Relaxed structures: NbH2

One point defect at a time was put into NbH2: H vacancy; Nb vacancy. The perfect cell has 24 atoms. Its lattice was held, and the atoms relaxed.

A neutral H vacancy in NbH2 (Fm-3m), 24-atom cell, relaxed in PBE (VASP):
{"group": "F-43m", "cell": {"a": 9.112}, "sites": [["H", "4b", 0, 0, 0.5], ["H", "4c", 0.25, 0.25, 0.25], ["H", "4d", 0.25, 0.25, 0.75], ["H", "24f", 0, 0, 0.248], ["H", "24g", 0.0007, 0.25, 0.25], ["Nb", "16e", 0.1234, 0.1234, 0.1234], ["Nb", "16e", 0.1252, 0.1252, 0.6252]]}

A neutral Nb vacancy in NbH2 (Fm-3m), 24-atom cell, relaxed in PBE (VASP):
{"group": "Fm-3m", "cell": {"a": 9.112}, "sites": [["H", "32f", 0.1225, 0.1225, 0.1225], ["H", "32f", 0.1246, 0.1246, 0.3754], ["Nb", "4b", 0, 0, 0.5], ["Nb", "24d", 0, 0.25, 0.25]]}
